Computed properties of PbMg2SeTe2 (Imm2)

This crystal was built from PbCd2SeTe2 (Imm2; itself made from CdTe by substitution) by replacing Cd by Mg.

Method
We optimised the atoms and lattice with plane-wave r2SCAN in VASP, keeping the symmetry. For comparison we relaxed it with PBEsol (VASP) and the machine-learned potential PET-OMAD-S.

Computing times, on virtual CPUs of a shared server
Method | k-points | One run
r2SCAN (VASP) | 6×6×6 | 5.5 min on 2 CPUs
PBEsol (VASP) | 6×6×6 | 94 s on 1 CPU
PET-OMAD-S | n/a | under 1 s on 1 CPU
One run is the wall time to compute the 6-atom cell from scratch, at fixed geometry with those k-points, plus any analysis of its bands, orbitals and charges, which differs between methods.

A machine-learned potential finds that this structure, once disturbed, distorts and gains at least 12 meV per atom. Spin-orbit coupling is left out of the properties listed below, though the crystal holds Pb and Te.

Structure
The crystal is orthorhombic (Imm2). Its primitive cell in POSCAR format:
PbMg2SeTe2
1.0
0 -4.7146 0
-4.4979 0 0
2.2489 -2.3573 -10.0056
Se Mg Te Pb
1 2 2 1
Direct
0.3993 0.1007 0.2013
0.3329 0.6671 0.3341
0.6746 0.3254 0.6507
0.7562 0.7438 0.4876
0.0975 0.4025 0.805
0.9894 0.0106 0.0213

Properties
Property | Method and value
Band gap (eV) | r2SCAN gives 1.59, PBEsol gives 1.26
Formation energy (eV/atom) | r2SCAN gives −0.858, PBEsol gives −0.646, PET-OMAD-S gives −0.651
Volume per atom (Å³) | r2SCAN gives 35.36, PBEsol gives 34.84, PET-OMAD-S gives 34.83
Harmonic-mean electron mass (m_e) | r2SCAN gives 0.565

In r2SCAN the gap is indirect; the valence edge is mainly Te p and Se p.

Stability
At 0 K, PET-OMAD-S finds it unstable against strain.